Relaxed structures: Ga3Al3P4As2

One point defect at a time was put into Ga3Al3P4As2: P-on-Al antisite (next to 1 As and 3 P); Al vacancy (next to 3 As and 1 P); P vacancy (site 2 of 4). The perfect cell has 36 atoms. Its lattice was held, and the atoms relaxed.

Ga3Al3P4As2 (Cm), relaxed in r2SCAN:
{"group": "Cm", "cell": {"a": 14.525, "b": 3.903, "c": 9.324, "beta": 105.85}, "sites": [["Al", "2a", 0.0527, 0.5, 0.1079], ["Al", "2a", 0.11, 0.5, 0.7143], ["Al", "2a", 0.3885, 0.5, 0.7782], ["As", "2a", 0.0676, 0, 0.2664], ["As", "2a", 0.1812, 0.5, 0.9846], ["Ga", "2a", 0.2249, 0, 0.4467], ["Ga", "2a", 0.2826, 0, 0.0591], ["Ga", "2a", 0.4411, 0.5, 0.3937], ["P", "2a", 0.0129, 0, 0.6539], ["P", "2a", 0.2371, 0.5, 0.597], ["P", "2a", 0.347, 0, 0.3218], ["P", "2a", 0.4023, 0, 0.9285]]}

Ga3Al3P4As2 (Cm), relaxed in PBEsol:
{"group": "Cm", "cell": {"a": 14.495, "b": 3.897, "c": 9.305, "beta": 105.82}, "sites": [["Al", "2a", 0.0526, 0.5, 0.1077], ["Al", "2a", 0.1101, 0.5, 0.7138], ["Al", "2a", 0.3883, 0.5, 0.7783], ["As", "2a", 0.0675, 0, 0.267], ["As", "2a", 0.1814, 0.5, 0.9845], ["Ga", "2a", 0.2251, 0, 0.4466], ["Ga", "2a", 0.2828, 0, 0.0594], ["Ga", "2a", 0.4409, 0.5, 0.3941], ["P", "2a", 0.0128, 0, 0.654], ["P", "2a", 0.2372, 0.5, 0.5964], ["P", "2a", 0.3472, 0, 0.3218], ["P", "2a", 0.4021, 0, 0.9284]]}

A neutral P-on-Al antisite (next to 1 As and 3 P) in Ga3Al3P4As2 (Cm), 36-atom cell, relaxed in r2SCAN:
36
Lattice="-2.5478 0 8.9688 -7.2623 -5.8546 -0.0016 7.2623 -5.8546 0.0016" pbc="T T T"
Ga 3.96 -7.814 0.514
Ga -3.307 -5.855 0.538
Ga 3.96 -3.895 0.514
Al 0.467 -5.855 0.94
Al 0.495 -9.753 0.987
Al 0.495 -1.957 0.987
As 0.312 -7.791 2.395
As -6.958 -5.855 2.398
As 0.312 -3.919 2.395
P -3.049 -9.767 2.876
P -3.042 -5.855 2.894
P -3.049 -1.942 2.876
Ga -1.862 -7.811 3.526
Ga 5.402 -5.855 3.544
Ga -1.862 -3.898 3.526
Ga 2.133 -7.801 4.022
Ga -5.134 -5.855 4.013
Ga 2.133 -3.908 4.022
P -5.345 -7.81 5.352
P 2.011 -5.855 5.379
P -5.345 -3.899 5.352
P -1.531 -7.892 5.86
P -8.716 -5.855 5.867
P -1.531 -3.817 5.86
P -0.237 -5.855 6.349
Al -0.215 -9.77 6.413
Al -0.215 -1.939 6.413
Al -3.62 -7.827 6.978
Al 3.712 -5.855 7.005
Al -3.62 -3.882 6.978
P -3.775 -9.76 8.344
P -3.8 -5.855 8.307
P -3.775 -1.949 8.344
As -7.142 -7.803 8.835
As 0.116 -5.855 8.776
As -7.142 -3.906 8.835

A neutral P-on-Al antisite (next to 1 As and 3 P) in Ga3Al3P4As2 (Cm), 36-atom cell, relaxed in PBEsol:
36
Lattice="-2.5406 0 8.9512 -7.2474 -5.8452 -0.0032 7.2474 -5.8452 0.0032" pbc="T T T"
Ga 3.955 -7.803 0.523
Ga -3.296 -5.845 0.535
Ga 3.955 -3.888 0.523
Al 0.47 -5.845 0.936
Al 0.493 -9.739 0.981
Al 0.493 -1.951 0.981
As 0.308 -7.78 2.391
As -6.95 -5.845 2.396
As 0.308 -3.911 2.391
P -3.043 -9.751 2.877
P -3.034 -5.845 2.883
P -3.043 -1.94 2.877
Ga -1.861 -7.796 3.52
Ga 5.385 -5.845 3.544
Ga -1.861 -3.894 3.52
Ga 2.125 -7.789 4.015
Ga -5.12 -5.845 3.999
Ga 2.125 -3.902 4.015
P -5.327 -7.795 5.334
P -5.327 -3.896 5.334
P 1.98 -5.845 5.37
P -1.509 -7.857 5.849
P -1.509 -3.834 5.849
P -8.705 -5.845 5.857
P -0.239 -5.845 6.345
Al -0.21 -9.752 6.396
Al -0.21 -1.938 6.396
Al -3.607 -7.812 6.962
Al 3.691 -5.845 6.992
Al -3.607 -3.879 6.962
P -3.768 -9.742 8.324
P -3.789 -5.845 8.288
P -3.768 -1.948 8.324
As -7.122 -7.79 8.815
As 0.127 -5.845 8.766
As -7.122 -3.9 8.815

A neutral Al vacancy (next to 3 As and 1 P) in Ga3Al3P4As2 (Cm), 36-atom cell, relaxed in r2SCAN:
35
Lattice="-2.5478 0 8.9688 -7.2623 -5.8546 -0.0016 7.2623 -5.8546 0.0016" pbc="T T T"
As 2.458 -5.855 0.009
Ga 3.922 -7.736 0.524
Ga -3.276 -5.855 0.504
Ga 3.922 -3.973 0.524
Al 0.491 -9.672 0.959
Al 0.491 -2.038 0.959
As 0.338 -7.608 2.319
As 0.338 -4.101 2.319
As -6.95 -5.855 2.369
P -3.016 -9.753 2.885
P -3.046 -5.855 2.877
P -3.016 -1.956 2.885
Ga -1.808 -7.784 3.509
Ga 5.42 -5.855 3.535
Ga -1.808 -3.925 3.509
Ga 2.128 -7.773 3.99
Ga -5.133 -5.855 3.998
Ga 2.128 -3.936 3.99
P -5.351 -7.811 5.332
P -5.351 -3.898 5.332
P 1.922 -5.855 5.398
P -1.474 -7.795 5.862
P -8.732 -5.855 5.867
P -1.474 -3.914 5.862
Al -0.225 -9.75 6.408
Al -0.225 -1.959 6.408
Al -0.229 -5.855 6.505
Al -3.602 -7.785 6.991
Al 3.678 -5.855 6.995
Al -3.602 -3.925 6.991
P -3.794 -9.755 8.329
P -3.772 -5.855 8.338
P -3.794 -1.954 8.329
As -7.132 -7.824 8.834
As -7.132 -3.885 8.834

A neutral Al vacancy (next to 3 As and 1 P) in Ga3Al3P4As2 (Cm), 36-atom cell, relaxed in PBEsol:
35
Lattice="-2.5406 0 8.9512 -7.2474 -5.8452 -0.0032 7.2474 -5.8452 0.0032" pbc="T T T"
As 2.372 -5.845 0.061
Ga 3.908 -7.707 0.526
Ga -3.249 -5.845 0.502
Ga 3.908 -3.983 0.526
Al 0.482 -9.633 0.968
Al 0.482 -2.057 0.968
As 0.355 -7.494 2.261
As 0.355 -4.196 2.261
As -6.936 -5.845 2.356
P -3.001 -9.732 2.88
P -3.042 -5.845 2.87
P -3.001 -1.958 2.88
Ga -1.783 -7.761 3.488
Ga 5.409 -5.845 3.53
Ga -1.783 -3.93 3.488
Ga 2.118 -7.759 3.974
Ga -5.126 -5.845 3.99
Ga 2.118 -3.932 3.974
P -5.34 -7.802 5.313
P -5.34 -3.888 5.313
P 1.916 -5.845 5.392
P -1.474 -7.778 5.846
P -1.474 -3.913 5.846
P -8.711 -5.845 5.855
Al -0.226 -9.728 6.394
Al -0.226 -1.962 6.394
Al -0.229 -5.845 6.511
Al -3.603 -7.759 6.983
Al 3.676 -5.845 6.986
Al -3.603 -3.932 6.983
P -3.793 -9.737 8.314
P -3.793 -1.954 8.314
P -3.697 -5.845 8.382
As -7.113 -7.813 8.82
As -7.113 -3.878 8.82

A neutral P vacancy (site 2 of 4) in Ga3Al3P4As2 (Cm), 36-atom cell, spin-polarized, relaxed in r2SCAN:
35
Lattice="-2.5478 0 8.9688 -7.2623 -5.8546 -0.0016 7.2623 -5.8546 0.0016" pbc="T T T"
Ga 3.987 -7.806 0.541
Ga -3.276 -5.876 0.516
Ga 3.986 -3.881 0.518
Al 0.501 -1.952 0.949
Al 0.477 -9.703 0.995
Al 0.477 -5.909 0.995
As -6.977 -5.845 2.352
As 0.285 -3.913 2.354
As 0.197 -7.806 2.505
P -3.032 -9.734 2.903
P -3.032 -5.878 2.903
P -3.02 -1.952 2.896
Ga 5.399 -5.835 3.531
Ga -1.863 -3.923 3.529
Ga -1.951 -7.806 3.908
Ga 2.137 -7.806 3.979
Ga -5.151 -5.822 3.962
Ga 2.111 -3.935 3.963
P -5.371 -7.806 5.278
P -5.346 -3.888 5.348
P 1.916 -5.869 5.35
P -8.717 -5.783 5.86
P -1.455 -3.974 5.862
Al -0.211 -9.637 6.423
Al -0.211 -5.975 6.423
Al -0.226 -1.952 6.389
Al -3.623 -7.806 6.852
Al 3.675 -5.848 6.96
Al -3.587 -3.909 6.958
P -3.738 -9.721 8.27
P -3.738 -5.891 8.27
P -3.767 -1.952 8.304
As -7.13 -7.806 8.808
As 0.125 -5.876 8.847
As -7.137 -3.882 8.845

A neutral P vacancy (site 2 of 4) in Ga3Al3P4As2 (Cm), 36-atom cell, spin-polarized, relaxed in PBEsol:
35
Lattice="-2.5406 0 8.9512 -7.2474 -5.8452 -0.0032 7.2474 -5.8452 0.0032" pbc="T T T"
Ga 3.983 -7.794 0.545
Ga -3.251 -5.875 0.507
Ga 3.996 -3.867 0.51
Al 0.5 -1.948 0.945
Al 0.471 -9.68 0.998
Al 0.471 -5.907 0.998
As -6.971 -5.835 2.348
As 0.276 -3.907 2.352
As 0.171 -7.794 2.526
P -3.023 -9.715 2.899
P -3.023 -5.872 2.899
P -3.015 -1.948 2.893
Ga 5.382 -5.826 3.533
Ga -1.865 -3.916 3.53
Ga -1.969 -7.794 3.942
Ga 2.13 -7.794 3.974
Ga -5.144 -5.811 3.951
Ga 2.103 -3.931 3.954
P -5.345 -7.794 5.261
P 1.903 -5.861 5.341
P -5.345 -3.881 5.338
P -8.698 -5.772 5.852
P -1.451 -3.97 5.855
Al -0.233 -9.599 6.408
Al -0.233 -5.988 6.408
Al -0.215 -1.948 6.372
Al -3.535 -7.794 6.781
Al 3.664 -5.838 6.949
Al -3.583 -3.904 6.945
P -3.716 -9.69 8.237
P -3.716 -5.897 8.237
P -3.76 -1.948 8.286
As -7.109 -7.794 8.787
As 0.132 -5.864 8.835
As -7.116 -3.878 8.832
